Relaxed structures: NaAlSe2

Films of NaAlSe2 with (001) faces were cut to different thicknesses. Each has the bulk's composition, and bare surfaces. Indices refer to the conventional cell of the ordered crystal (C2/m). The in-plane lattice was held at the bulk's, and all atoms relaxed.

The (001) surface of NaAlSe2 (C2/m), 5.6 Å film, relaxed in HSE06:
8
Lattice="6.4616 0 0 -3.2308 6.853 0 0 0 16.9341" pbc="T T F"
Se 3.495 0 6.288
Al 1.563 0 7.349
Se 0.577 1.834 8.467
Na 3.808 1.99 8.467
Na 0.577 4.863 8.467
Se 3.808 5.019 8.467
Al 6.052 0 9.585
Se 4.121 0 10.646

The (001) surface of NaAlSe2 (C2/m), 5.6 Å film, relaxed in PBEsol:
8
Lattice="6.287 0 0 -3.1435 6.8783 0 0 0 16.9341" pbc="T T F"
Se 3.492 0 6.3
Al 1.548 0 7.353
Se 0.561 1.848 8.467
Na 3.705 2.02 8.467
Na 0.561 4.858 8.467
Se 3.705 5.03 8.467
Al 5.861 0 9.581
Se 3.918 0 10.634

The (001) surface of NaAlSe2 (C2/m), 5.6 Å film, relaxed in r2SCAN:
8
Lattice="6.4141 0 0 -3.207 6.8485 0 0 0 16.9341" pbc="T T F"
Se 3.49 0 6.293
Al 1.558 0 7.348
Se 0.573 1.838 8.467
Na 3.78 2.007 8.467
Na 0.573 4.842 8.467
Se 3.78 5.01 8.467
Al 6.001 0 9.586
Se 4.069 0 10.641

The (001) surface of NaAlSe2 (C2/m), 11.3 Å film, relaxed in HSE06:
16
Lattice="6.4616 0 0 -3.2308 6.853 0 0 0 22.5657" pbc="T T F"
Se 3.506 0 6.183
Al 1.687 0 7.452
Na 4.246 2.04 8.095
Na 1.016 4.813 8.095
Se 0.747 1.832 8.578
Se 3.978 5.021 8.578
Al 0.037 0 10.004
Se 4.14 0 10.326
Se 0.821 0 12.239
Al 4.925 0 12.562
Se 4.214 1.832 13.987
Se 0.983 5.021 13.987
Na 0.715 2.04 14.47
Na 3.946 4.813 14.47
Al 3.274 0 15.113
Se 1.455 0 16.383

The (001) surface of NaAlSe2 (C2/m), 11.3 Å film, relaxed in PBEsol:
16
Lattice="6.287 0 0 -3.1435 6.8783 0 0 0 22.5657" pbc="T T F"
Se 3.518 0 6.189
Al 1.695 0 7.465
Na 4.14 2.06 8.117
Na 0.997 4.818 8.117
Se 0.785 1.848 8.606
Se 3.929 5.031 8.606
Al 0.068 0 10.017
Se 3.985 0 10.304
Se 0.843 0 12.261
Al 4.759 0 12.548
Se 4.042 1.848 13.959
Se 0.899 5.031 13.959
Na 0.687 2.06 14.449
Na 3.83 4.818 14.449
Al 3.132 0 15.101
Se 1.309 0 16.376

The (001) surface of NaAlSe2 (C2/m), 11.3 Å film, relaxed in r2SCAN:
16
Lattice="6.4141 0 0 -3.207 6.8485 0 0 0 22.5657" pbc="T T F"
Se 3.506 0 6.198
Al 1.673 0 7.444
Na 4.189 2.051 8.127
Na 0.982 4.798 8.127
Se 0.745 1.836 8.578
Se 3.952 5.012 8.578
Al 0.037 0 10.002
Se 4.093 0 10.332
Se 0.831 0 12.234
Al 4.887 0 12.564
Se 4.18 1.836 13.987
Se 0.973 5.012 13.987
Na 0.736 2.051 14.439
Na 3.943 4.798 14.439
Al 3.252 0 15.122
Se 1.418 0 16.368

The (001) surface of NaAlSe2 (C2/m), 16.9 Å film, relaxed in HSE06:
24
Lattice="6.4616 0 0 -3.2308 6.853 0 0 0 28.1972" pbc="T T F"
Se 3.457 0 6.188
Al 1.605 0 7.408
Na 4.146 2.028 8.129
Na 0.915 4.825 8.129
Se 0.665 1.832 8.533
Se 3.896 5.021 8.533
Al 6.441 0 9.971
Se 4.108 0 10.399
Se 0.858 0 12.159
Al 4.966 0 12.628
Se 4.384 1.809 14.099
Na 1.154 2.141 14.099
Na -2.077 4.712 14.099
Se 1.154 5.044 14.099
Al 3.802 0 15.569
Se 1.449 0 16.038
Se 4.661 0 17.799
Al 2.328 0 18.226
Se 1.642 1.832 19.664
Se -1.588 5.021 19.664
Na 4.623 2.028 20.068
Na 1.392 4.825 20.068
Al 0.702 0 20.789
Se 5.312 0 22.009

The (001) surface of NaAlSe2 (C2/m), 16.9 Å film, relaxed in PBEsol:
24
Lattice="6.287 0 0 -3.1435 6.8783 0 0 0 28.1972" pbc="T T F"
Se 3.468 0 6.208
Al 1.6 0 7.414
Na 4.021 2.043 8.175
Na 0.877 4.835 8.175
Se 0.697 1.847 8.562
Se 3.84 5.031 8.562
Al 0.017 0 9.991
Se 3.961 0 10.402
Se 0.909 0 12.178
Al 4.833 0 12.63
Se 4.266 1.823 14.099
Na 1.122 2.155 14.099
Na -2.021 4.724 14.099
Se 1.122 5.055 14.099
Al 3.699 0 15.568
Se 1.336 0 16.019
Se 4.571 0 17.795
Al 2.227 0 18.207
Se 1.548 1.847 19.636
Se -1.595 5.031 19.636
Na 4.511 2.043 20.022
Na 1.367 4.835 20.022
Al 0.645 0 20.783
Se 5.064 0 21.989

The (001) surface of NaAlSe2 (C2/m), 16.9 Å film, relaxed in r2SCAN:
24
Lattice="6.4141 0 0 -3.207 6.8485 0 0 0 28.1972" pbc="T T F"
Se 3.476 0 6.208
Al 1.614 0 7.408
Na 4.109 2.039 8.163
Na 0.902 4.81 8.163
Se 0.684 1.837 8.542
Se 3.891 5.012 8.542
Al 0 0 9.977
Se 4.08 0 10.403
Se 0.878 0 12.166
Al 4.937 0 12.632
Se 4.352 1.815 14.099
Na 1.145 2.142 14.099
Na -2.062 4.707 14.099
Se 1.145 5.034 14.099
Al 3.767 0 15.565
Se 1.413 0 16.032
Se 4.625 0 17.794
Al 2.29 0 18.22
Se 1.606 1.837 19.655
Se -1.601 5.012 19.655
Na 4.595 2.039 20.034
Na 1.388 4.81 20.034
Al 0.677 0 20.789
Se 5.228 0 21.989
